Relaxed structures: Co3Au

In Co3Au, every Co atom was replaced by Ni, Cu or Pt. Each began in the structure of Co3Au, and the atoms and the lattice relaxed within its symmetry.

Co3Au (Pm-3m), spin-polarized, relaxed in LDA (GPAW):
{"group": "Pm-3m", "cell": {"a": 3.619}, "sites": [["Au", "1b", 0.5, 0.5, 0.5], ["Co", "3d", 0, 0, 0.5]]}

Co3Au (Pm-3m), spin-polarized, relaxed in r2SCAN (VASP):
{"group": "Pm-3m", "cell": {"a": 3.701}, "sites": [["Au", "1b", 0.5, 0.5, 0.5], ["Co", "3d", 0, 0, 0.5]]}

Co3Au (Pm-3m), spin-polarized, relaxed in AM05 (SIESTA):
{"group": "Pm-3m", "cell": {"a": 3.639}, "sites": [["Au", "1b", 0.5, 0.5, 0.5], ["Co", "3d", 0, 0, 0.5]]}

Ni3Au (Pm-3m), spin-polarized, relaxed in LDA (GPAW):
{"group": "Pm-3m", "cell": {"a": 3.613}, "sites": [["Au", "1b", 0.5, 0.5, 0.5], ["Ni", "3d", 0, 0, 0.5]]}

Pt3Au (Pm-3m), relaxed in AM05 (SIESTA):
{"group": "Pm-3m", "cell": {"a": 3.956}, "sites": [["Au", "1b", 0.5, 0.5, 0.5], ["Pt", "3d", 0, 0, 0.5]]}

Cu3Au (Pm-3m), held on the lattice of Co3Au, relaxed in PBEsol (VASP):
{"group": "Pm-3m", "cell": {"a": 3.642}, "sites": [["Au", "1b", 0.5, 0.5, 0.5], ["Cu", "3d", 0, 0, 0.5]]}

Cu3Au (Pm-3m), held on the lattice of Co3Au, relaxed in LDA (GPAW):
{"group": "Pm-3m", "cell": {"a": 3.619}, "sites": [["Au", "1b", 0.5, 0.5, 0.5], ["Cu", "3d", 0, 0, 0.5]]}

Cu3Au (Pm-3m), held on the lattice of Co3Au, relaxed in AM05 (SIESTA):
{"group": "Pm-3m", "cell": {"a": 3.638}, "sites": [["Au", "1b", 0.5, 0.5, 0.5], ["Cu", "3d", 0, 0, 0.5]]}
